Relaxed structures: Ba2P7Br

In Ba2P7Br, one Br atom in 4 was replaced by Se, Te or I. All runs used one cell of 40 atoms, in which the atoms and the lattice relaxed.

Ba2P7Br (P21/m), relaxed in r2SCAN:
{"group": "P2_1/m", "cell": {"a": 6.372, "b": 6.918, "c": 11.984, "beta": 95.75}, "sites": [["Ba", "2e", 0.0682, 0.25, 0.3517], ["Ba", "2e", 0.2859, 0.25, 0.9544], ["Br", "2e", 0.1519, 0.75, 0.9141], ["P", "2e", 0.1694, 0.75, 0.2235], ["P", "2e", 0.1716, 0.75, 0.4061], ["P", "2e", 0.4917, 0.25, 0.5532], ["P", "4f", 0.3597, 0.0809, 0.6886], ["P", "4f", 0.374, 0.5065, 0.1962]]}

Ba2P7Br (P21/m), relaxed in PBEsol:
{"group": "P2_1/m", "cell": {"a": 6.242, "b": 6.774, "c": 11.776, "beta": 95.79}, "sites": [["Ba", "2e", 0.0676, 0.25, 0.352], ["Ba", "2e", 0.2884, 0.25, 0.9532], ["Br", "2e", 0.1545, 0.75, 0.9145], ["P", "2e", 0.1621, 0.75, 0.4068], ["P", "2e", 0.1644, 0.75, 0.2216], ["P", "2e", 0.4944, 0.25, 0.5493], ["P", "4f", 0.356, 0.077, 0.6862], ["P", "4f", 0.3734, 0.5012, 0.195]]}

Ba2P7Br (P21/m), relaxed in r2SCAN+rVV10:
{"group": "P2_1/m", "cell": {"a": 6.32, "b": 6.852, "c": 11.894, "beta": 95.9}, "sites": [["Ba", "2e", 0.0666, 0.25, 0.3521], ["Ba", "2e", 0.287, 0.25, 0.9543], ["Br", "2e", 0.1541, 0.75, 0.9147], ["P", "2e", 0.1671, 0.75, 0.2234], ["P", "2e", 0.1687, 0.75, 0.4071], ["P", "2e", 0.492, 0.25, 0.551], ["P", "4f", 0.3586, 0.0791, 0.687], ["P", "4f", 0.3734, 0.5045, 0.1961]]}

Se substituting for Br in Ba2P7Br (P21/m), 1 in 4, relaxed in r2SCAN:
40
Lattice="6.4222 6.7204 -0.0163 6.4222 -6.7204 -0.0163 -5.1559 0 -12.0499" pbc="T T T"
Ba 5.875 -1.808 -11.497
Ba -0.548 -1.552 -11.48
Se 0.1 1.68 -11.073
Br 0.259 -5.04 -11.008
P 3.42 -3.33 -9.686
P 3.452 -0.05 -9.714
P -3.003 -0.03 -9.67
P 3.452 3.41 -9.714
P 2.061 -1.677 -9.315
P 2.061 5.037 -9.315
P 4.97 -2.848 -8.274
P -1.452 -0.512 -8.258
P 4.99 -0.536 -8.292
P 4.99 3.896 -8.292
Ba 1.19 1.68 -7.975
Ba 7.685 1.68 -7.839
P 1.865 -1.659 -7.141
P 1.865 5.019 -7.141
P 3.967 -1.671 -6.669
P 3.967 5.031 -6.669
P 3.718 1.68 -5.478
P 3.704 -5.04 -5.367
P 5.814 1.68 -4.964
P 5.807 -5.04 -4.911
Ba 6.428 -1.694 -4.261
Ba 0.006 -1.666 -4.245
P 2.705 0.532 -3.851
P 2.705 2.828 -3.851
P 9.131 0.525 -3.752
P 2.708 -3.886 -3.736
P 5.616 1.68 -2.789
P 5.646 -5.04 -2.726
P 4.244 0.026 -2.434
P 4.244 3.334 -2.434
P 4.266 -3.4 -2.332
P 10.688 0.04 -2.348
Br 7.511 -1.715 -1.067
Br 7.511 5.075 -1.067
Ba 1.998 1.68 -0.491
Ba 8.154 1.68 -0.519

Se substituting for Br in Ba2P7Br (P21/m), 1 in 4, relaxed in PBEsol:
40
Lattice="6.2918 6.568 -0.0135 6.2918 -6.568 -0.0135 -5.056 0 -11.8306" pbc="T T T"
Ba 5.724 -1.751 -11.269
Ba -0.568 -1.533 -11.256
Se 0.075 1.642 -10.853
Br 0.222 -4.926 -10.813
P 3.351 -3.292 -9.529
P -2.941 0.008 -9.516
P 3.372 -0.015 -9.55
P 3.372 3.299 -9.55
P 1.982 -1.645 -9.16
P 1.982 4.929 -9.16
P 4.889 -2.819 -8.097
P -1.402 -0.465 -8.084
P 4.903 -0.494 -8.113
P 4.903 3.778 -8.113
Ba 1.18 1.642 -7.797
Ba 7.528 1.642 -7.691
P 1.764 -1.624 -6.991
P 1.764 4.908 -6.991
P 3.864 -1.636 -6.501
P 3.864 4.92 -6.501
P 3.669 1.642 -5.416
P 3.654 -4.926 -5.324
P 5.76 1.642 -4.876
P 5.753 -4.926 -4.84
Ba 6.294 -1.652 -4.182
Ba 0.002 -1.632 -4.169
P 2.635 0.489 -3.799
P 2.635 2.795 -3.799
P 2.633 -3.767 -3.707
P 8.925 0.483 -3.72
P 5.561 -4.926 -2.661
P 5.538 1.642 -2.706
P 4.16 -0.008 -2.359
P 4.16 3.292 -2.359
P 4.175 -3.287 -2.28
P 10.467 0.003 -2.294
Br 7.368 -1.674 -1.044
Br 7.368 4.958 -1.044
Ba 1.952 1.642 -0.51
Ba 8.019 1.642 -0.525

Se substituting for Br in Ba2P7Br (P21/m), 1 in 4, relaxed in HSE06:
40
Lattice="6.4086 6.7069 -0.0098 6.4086 -6.7069 -0.0098 -5.1571 0 -12.0671" pbc="T T T"
Ba 5.853 -1.811 -11.505
Ba -0.555 -1.543 -11.495
Se 0.084 1.677 -11.077
Br 0.271 -5.03 -11.002
P 3.407 -3.324 -9.691
P 3.438 -0.054 -9.729
P -3.001 -0.03 -9.682
P 3.438 3.407 -9.729
P 2.051 -1.674 -9.328
P 2.051 5.028 -9.328
P 4.952 -2.831 -8.279
P -1.456 -0.522 -8.269
P 4.97 -0.538 -8.301
P 4.97 3.891 -8.301
Ba 1.186 1.677 -7.994
Ba 7.674 1.677 -7.833
P 1.846 -1.651 -7.164
P 1.846 5.004 -7.164
P 3.945 -1.66 -6.686
P 3.945 5.013 -6.686
P 3.713 1.677 -5.466
P 3.697 -5.03 -5.353
P 5.798 -5.03 -4.889
P 5.805 1.677 -4.945
Ba -0.013 -1.661 -4.251
Ba 6.395 -1.693 -4.261
P 2.696 0.537 -3.852
P 2.696 2.817 -3.852
P 2.698 -3.884 -3.734
P 9.107 0.531 -3.744
P 5.597 1.677 -2.779
P 5.626 -5.03 -2.714
P 4.229 0.027 -2.43
P 4.229 3.327 -2.43
P 4.249 -3.394 -2.326
P 10.658 0.041 -2.335
Br 7.483 -1.711 -1.073
Br 7.483 5.064 -1.073
Ba 2.01 1.677 -0.477
Ba 8.128 1.677 -0.506

Te substituting for Br in Ba2P7Br (P21/m), 1 in 4, relaxed in r2SCAN:
40
Lattice="6.4257 6.7572 -0.0214 6.4257 -6.7572 -0.0214 -5.1488 0 -12.0851" pbc="T T T"
Ba 5.847 -1.713 -11.568
Ba -0.578 -1.665 -11.547
Br 0.23 -5.068 -11.061
Te 0.102 1.689 -11.069
P 3.427 -3.315 -9.738
P -2.999 -0.063 -9.716
P 3.423 -0.038 -9.728
P 3.423 3.417 -9.728
P 2.045 -1.687 -9.338
P 2.045 5.065 -9.338
P 4.982 -2.845 -8.313
P -1.443 -0.534 -8.291
P 4.978 -0.537 -8.316
P 4.978 3.916 -8.316
Ba 7.702 1.689 -7.878
Ba 1.236 1.689 -7.835
P 1.862 -1.687 -7.161
P 1.862 5.066 -7.161
P 3.967 -1.689 -6.696
P 3.967 5.067 -6.696
P 3.751 1.689 -5.479
P 3.715 -5.068 -5.401
P 5.843 1.689 -4.963
P 5.817 -5.068 -4.934
Ba 0.017 -1.689 -4.255
Ba 6.443 -1.69 -4.277
P 2.728 0.539 -3.858
P 2.728 2.84 -3.858
P 2.722 -3.908 -3.773
P 9.148 0.53 -3.794
P 5.649 -5.068 -2.753
P 5.634 1.689 -2.785
P 4.286 -3.41 -2.386
P 4.262 0.031 -2.439
P 10.711 0.031 -2.408
P 4.262 3.348 -2.439
Br 7.521 -1.724 -1.077
Br 7.521 5.103 -1.077
Ba 8.272 1.689 -0.585
Ba 1.97 1.689 -0.523

Te substituting for Br in Ba2P7Br (P21/m), 1 in 4, relaxed in PBEsol:
40
Lattice="6.2927 6.5926 -0.02 6.2927 -6.5926 -0.02 -5.0442 0 -11.8684" pbc="T T T"
Ba 5.695 -1.652 -11.341
Ba -0.598 -1.644 -11.321
Br 0.198 -4.944 -10.871
Te 0.09 1.648 -10.849
P 3.363 -3.274 -9.592
P -2.93 -0.022 -9.572
P 3.333 0.005 -9.569
P 3.333 3.291 -9.569
P 1.965 -1.654 -9.193
P 1.965 4.951 -9.193
P 4.908 -2.811 -8.15
P -1.385 -0.485 -8.13
P 4.886 -0.49 -8.147
P 4.886 3.786 -8.147
Ba 1.225 1.648 -7.666
Ba 7.543 1.648 -7.74
P 1.762 -1.656 -7.02
P 1.762 4.952 -7.02
P 3.866 -1.655 -6.539
P 3.866 4.951 -6.539
P 3.658 -4.944 -5.354
P 3.712 1.648 -5.412
P 5.755 -4.944 -4.861
P 5.797 1.648 -4.864
Ba 0.017 -1.65 -4.183
Ba 6.31 -1.647 -4.203
P 2.661 0.493 -3.805
P 8.936 0.485 -3.756
P 2.661 2.803 -3.805
P 2.643 -3.781 -3.736
P 5.562 -4.944 -2.687
P 5.554 1.648 -2.689
P 4.176 -0.008 -2.359
P 10.488 -0.011 -2.354
P 4.176 3.304 -2.359
P 4.195 -3.286 -2.334
Br 7.369 -1.676 -1.056
Br 7.369 4.973 -1.056
Ba 8.131 1.648 -0.591
Ba 1.922 1.648 -0.542

I substituting for Br in Ba2P7Br (P21/m), 1 in 4, relaxed in r2SCAN:
40
Lattice="6.3826 6.9423 0.0024 6.3826 -6.9423 0.0024 -5.1593 0 -11.9695" pbc="T T T"
Ba -0.682 -1.787 -11.427
Ba 5.701 -1.684 -11.425
Br 0.134 -5.207 -10.953
I 0.102 1.736 -10.929
P 3.357 -3.405 -9.619
P -3.026 -0.066 -9.621
P 3.346 -0.035 -9.602
P 3.346 3.506 -9.602
P 2.016 -1.729 -9.283
P 2.016 5.2 -9.283
P 4.919 -2.897 -8.238
P -1.463 -0.574 -8.24
P 4.912 -0.558 -8.235
P 4.912 4.03 -8.235
Ba 7.613 1.736 -7.763
Ba 1.268 1.736 -7.653
P 1.814 -1.737 -7.103
P 1.814 5.208 -7.103
P 3.913 -1.734 -6.621
P 3.913 5.205 -6.621
P 3.692 -5.207 -5.352
P 3.712 1.736 -5.341
P 5.786 -5.207 -4.857
P 5.804 1.736 -4.847
Ba 0.002 -1.746 -4.215
Ba 6.385 -1.725 -4.212
P 2.689 -4.038 -3.738
P 2.694 0.568 -3.733
P 9.071 0.566 -3.736
P 2.694 2.903 -3.733
P 5.582 -5.207 -2.684
P 5.586 1.736 -2.671
P 4.251 -3.516 -2.368
P 4.245 0.048 -2.352
P 10.634 0.044 -2.366
P 4.245 3.423 -2.352
Br 7.454 -1.738 -1.029
Br 7.454 5.209 -1.029
Ba 1.876 1.736 -0.552
Ba 8.337 1.736 -0.574

I substituting for Br in Ba2P7Br (P21/m), 1 in 4, relaxed in PBEsol:
40
Lattice="6.2499 6.7864 -0.0038 6.2499 -6.7864 -0.0038 -5.0405 0 -11.7714" pbc="T T T"
Ba -0.676 -1.751 -11.227
Ba 5.574 -1.642 -11.231
Br 0.128 -5.09 -10.783
I 0.107 1.697 -10.754
P 3.301 -3.367 -9.487
P -2.949 -0.026 -9.483
P 3.279 0.007 -9.463
P 3.279 3.386 -9.463
P 1.955 -1.694 -9.159
P 1.955 5.087 -9.159
P 4.855 -2.861 -8.093
P -1.395 -0.533 -8.089
P 4.84 -0.515 -8.085
P 4.84 3.908 -8.085
Ba 7.459 1.697 -7.645
Ba 1.239 1.697 -7.528
P 1.73 -1.706 -6.985
P 1.73 5.099 -6.985
P 3.826 -1.7 -6.482
P 3.826 5.093 -6.482
P 3.634 -5.09 -5.311
P 3.659 1.697 -5.293
P 5.724 -5.09 -4.788
P 5.748 1.697 -4.774
Ba 6.259 -1.687 -4.152
Ba 0.009 -1.706 -4.148
P 2.61 -3.918 -3.706
P 2.619 0.526 -3.694
P 8.86 0.525 -3.709
P 2.619 2.867 -3.694
P 5.492 -5.09 -2.622
P 5.502 1.697 -2.603
P 4.163 -3.395 -2.323
P 4.16 0.008 -2.297
P 10.413 0.002 -2.327
P 4.16 3.385 -2.297
Br 7.311 -1.696 -1.013
Br 7.311 5.089 -1.013
Ba 1.851 1.697 -0.56
Ba 8.178 1.697 -0.589

I substituting for Br in Ba2P7Br (P21/m), 1 in 4, relaxed in r2SCAN+rVV10:
40
Lattice="6.3297 6.8677 -0.0078 6.3297 -6.8677 -0.0078 -5.0974 0 -11.883" pbc="T T T"
Ba 5.664 -1.664 -11.357
Ba -0.666 -1.77 -11.349
Br 0.138 -5.151 -10.889
I 0.117 1.717 -10.863
P 3.344 -3.385 -9.565
P -2.986 -0.049 -9.558
P 3.332 -0.019 -9.544
P 3.332 3.453 -9.544
P 2.001 -1.712 -9.228
P 2.001 5.146 -9.228
P 4.901 -2.884 -8.178
P -1.429 -0.55 -8.171
P 4.893 -0.54 -8.173
P 4.893 3.974 -8.173
Ba 7.552 1.717 -7.723
Ba 1.257 1.717 -7.604
P 1.795 -1.723 -7.05
P 1.795 5.157 -7.05
P 3.892 -1.72 -6.564
P 3.892 5.154 -6.564
P 3.668 -5.151 -5.344
P 3.692 1.717 -5.331
P 5.761 -5.151 -4.844
P 5.781 1.717 -4.833
Ba 0.017 -1.726 -4.189
Ba 6.346 -1.707 -4.197
P 2.663 -3.979 -3.733
P 2.669 0.547 -3.727
P 8.992 0.545 -3.74
P 2.669 2.887 -3.727
P 5.552 -5.151 -2.673
P 5.558 1.717 -2.659
P 4.22 -3.461 -2.359
P 10.55 0.028 -2.367
P 4.214 0.032 -2.34
P 4.214 3.402 -2.34
Br 7.407 -1.718 -1.026
Br 7.407 5.152 -1.026
Ba 1.864 1.717 -0.556
Ba 8.275 1.717 -0.585

I substituting for Br in Ba2P7Br (P21/m), 1 in 4, relaxed in HSE06:
40
Lattice="6.363 6.9484 0.0122 6.363 -6.9484 0.0122 -5.162 0 -11.9695" pbc="T T T"
Ba -0.704 -1.784 -11.428
Ba 5.659 -1.69 -11.416
Br 0.125 -5.211 -10.935
I 0.086 1.737 -10.91
P 3.333 -3.403 -9.614
P -3.03 -0.071 -9.626
P 3.319 -0.039 -9.598
P 3.319 3.513 -9.598
P 1.997 -1.731 -9.284
P 1.997 5.205 -9.284
P 4.893 -2.885 -8.235
P -1.47 -0.589 -8.247
P 4.884 -0.571 -8.232
P 4.884 4.045 -8.232
Ba 7.595 1.737 -7.747
Ba 1.27 1.737 -7.646
P 1.788 -1.739 -7.113
P 1.788 5.213 -7.113
P 3.884 -1.735 -6.627
P 3.884 5.209 -6.627
P 3.68 -5.211 -5.327
P 3.7 1.737 -5.313
P 5.772 -5.211 -4.828
P 5.789 1.737 -4.815
Ba -0.022 -1.749 -4.212
Ba 6.341 -1.726 -4.2
P 2.674 -4.054 -3.723
P 2.679 0.58 -3.716
P 9.037 0.579 -3.711
P 2.679 2.894 -3.716
P 5.561 -5.211 -2.663
P 5.563 1.737 -2.647
P 4.235 -3.524 -2.354
P 10.598 0.049 -2.342
P 4.228 0.053 -2.335
P 4.228 3.421 -2.335
Br 7.42 -1.739 -1.029
Br 7.42 5.214 -1.029
Ba 8.317 1.737 -0.552
Ba 1.88 1.737 -0.538
